Relaxed structures: LaZrNi2Ge2

One point defect at a time was put into LaZrNi2Ge2: Ni vacancy; Ge vacancy; Ni-on-La antisite. The perfect cell has 24 atoms. Its lattice was held, and the atoms relaxed.

A neutral Ni vacancy in LaZrNi2Ge2 (P-3m1), 24-atom cell, relaxed in r2SCAN:
23
Lattice="-2.0942 -3.6273 -7.2601 2.0942 3.6273 -7.2601 8.3769 0 0" pbc="T T T"
La 4.175 0.008 -14.486
Zr 4.225 -0.021 -10.859
Zr 8.345 0.039 -10.876
Ni 2.078 1.219 -9.721
Ni 6.3 1.22 -9.707
Ge 2.084 -1.213 -9.335
Ge 4.186 2.429 -9.335
Ge 6.294 -1.216 -9.188
Ge 8.38 2.416 -9.182
La 4.17 0.011 -7.258
La 0.016 0.001 -7.242
La 2.102 3.613 -7.242
Ge 0.015 -2.427 -5.05
Ge 4.173 -2.424 -5.1
Ge 2.097 1.207 -5.06
Ge 6.28 1.225 -5.1
Ni 8.381 2.416 -5.128
Ni 2.09 -1.206 -5.019
Ni 4.184 2.42 -5.019
Zr 4.246 -0.033 -3.627
Zr 8.327 0.008 -3.616
Ni 2.093 1.21 -2.475
Ni 6.282 1.189 -2.447

A neutral Ni vacancy in LaZrNi2Ge2 (P-3m1), 24-atom cell, relaxed in PBEsol:
23
Lattice="-2.0837 -3.609 -7.1357 2.0837 3.609 -7.1357 8.3347 0 0" pbc="T T T"
La 4.156 0.007 -14.239
Zr 4.185 -0.01 -10.674
Zr 8.32 0.053 -10.693
Ni 2.068 1.212 -9.517
Ni 6.266 1.212 -9.523
Ge 2.071 -1.212 -9.177
Ge 4.169 2.421 -9.177
Ge 6.263 -1.21 -9.093
Ge 8.333 2.407 -9.024
La 0.022 0.004 -7.121
La 4.144 0.014 -7.138
La 2.092 3.588 -7.121
Ge 0.007 -2.41 -4.992
Ge 4.16 -2.409 -5.027
Ge 2.085 1.202 -4.991
Ge 6.25 1.211 -5.027
Ni 8.337 2.405 -4.965
Ni 2.083 -1.202 -4.931
Ni 4.166 2.406 -4.931
Zr 4.224 -0.033 -3.57
Zr 8.282 -0.014 -3.558
Ni 2.082 1.204 -2.418
Ni 6.251 1.185 -2.387

A neutral Ge vacancy in LaZrNi2Ge2 (P-3m1), 24-atom cell, relaxed in r2SCAN:
23
Lattice="-2.0942 -3.6273 -7.2601 2.0942 3.6273 -7.2601 8.3769 0 0" pbc="T T T"
Ni 6.294 -1.216 -11.98
Zr 4.115 0.043 -10.884
Zr 8.439 0.234 -10.817
Ni 4.206 -2.313 -9.734
Ni 6.2 1.141 -9.734
Ge 2.053 -1.256 -9.364
Ge 6.329 -1.236 -9.362
Ni 2.154 1.175 -9.408
Ge 4.209 2.477 -9.364
La 2.089 -3.624 -7.264
La 0.03 0.026 -7.262
La 4.171 0.01 -7.25
La 2.087 3.588 -7.262
Ge 0.016 -2.428 -5.314
Ni 6.285 -1.21 -5.264
Ge 4.179 -2.452 -5.172
Ge 6.307 1.234 -5.172
Ge 2.077 1.219 -5.011
Ni 2.092 -1.186 -4.822
Ni 4.168 2.409 -4.822
Zr 8.205 -0.171 -3.557
Zr 4.354 -0.096 -3.6
Ni 2.088 1.212 -2.471

A neutral Ge vacancy in LaZrNi2Ge2 (P-3m1), 24-atom cell, relaxed in PBEsol:
23
Lattice="-2.0837 -3.609 -7.1357 2.0837 3.609 -7.1357 8.3347 0 0" pbc="T T T"
Ni 6.262 -1.209 -11.783
Zr 4.094 0.043 -10.696
Zr 8.396 0.235 -10.632
Ni 4.186 -2.309 -9.562
Ni 6.176 1.139 -9.562
Ge 2.041 -1.25 -9.197
Ge 6.295 -1.228 -9.177
Ni 2.135 1.173 -9.245
Ge 4.187 2.467 -9.197
La 0.032 0.034 -7.132
La 4.142 0.015 -7.119
La 2.07 3.565 -7.132
La 6.263 3.602 -7.147
Ge 0.026 -2.421 -5.234
Ni 6.257 -1.207 -5.203
Ge 4.153 -2.439 -5.09
Ge 6.273 1.232 -5.09
Ge 2.067 1.213 -4.922
Ni 2.081 -1.179 -4.755
Ni 4.145 2.396 -4.755
Zr 8.161 -0.171 -3.496
Zr 4.335 -0.097 -3.534
Ni 2.074 1.209 -2.405

A neutral Ni-on-La antisite in LaZrNi2Ge2 (P-3m1), 24-atom cell, relaxed in r2SCAN:
24
Lattice="-2.0942 -3.6273 -7.2601 2.0942 3.6273 -7.2601 8.3769 0 0" pbc="T T T"
Zr -0.031 -0.055 -10.969
Zr 4.132 -0.064 -10.893
Ni 2.054 1.136 -9.615
Ni 6.236 1.146 -9.609
Ge 8.338 2.362 -9.463
Ge 2.046 -1.257 -9.35
Ge 4.13 2.358 -9.398
Ge 6.248 -1.268 -9.298
Ni 7.02 -2.329 -7.271
La 8.375 0.013 -7.264
La 6.194 3.593 -7.287
La 4.195 -0.09 -7.238
Ge -0.052 -2.473 -5.247
Ge 6.256 1.151 -5.172
Ge 4.151 -2.495 -5.122
Ge 2.05 1.156 -5.061
Ni 6.246 -1.286 -4.961
Ni 2.048 -1.275 -4.92
Ni 4.165 2.363 -4.876
Ni 8.32 2.353 -4.873
Zr 8.334 -0.061 -3.557
Zr 4.155 -0.04 -3.633
Ni 6.235 1.169 -2.395
Ni 2.033 1.147 -2.306

A neutral Ni-on-La antisite in LaZrNi2Ge2 (P-3m1), 24-atom cell, relaxed in PBEsol:
24
Lattice="-2.0837 -3.609 -7.1357 2.0837 3.609 -7.1357 8.3347 0 0" pbc="T T T"
Zr -0.026 -0.049 -10.787
Zr 4.112 -0.052 -10.706
Ni -0.054 -2.459 -9.391
Ni 2.043 1.132 -9.425
Ni 6.206 1.146 -9.422
Ge 8.298 2.353 -9.284
Ge 2.035 -1.251 -9.187
Ge 4.107 2.355 -9.212
Ge 6.218 -1.254 -9.146
La 6.17 3.572 -7.16
Ni 6.941 -2.385 -7.148
La 4.171 -0.088 -7.117
La 8.325 -0.001 -7.14
Ge -0.046 -2.454 -5.16
Ge 4.14 -2.482 -5.055
Ge 6.226 1.146 -5.082
Ge 2.039 1.154 -4.99
Ni 2.042 -1.265 -4.861
Ni 6.218 -1.27 -4.89
Ni 8.28 2.342 -4.797
Ni 4.144 2.354 -4.822
Zr 4.133 -0.042 -3.572
Zr 8.296 -0.061 -3.489
Ni 6.207 1.165 -2.329
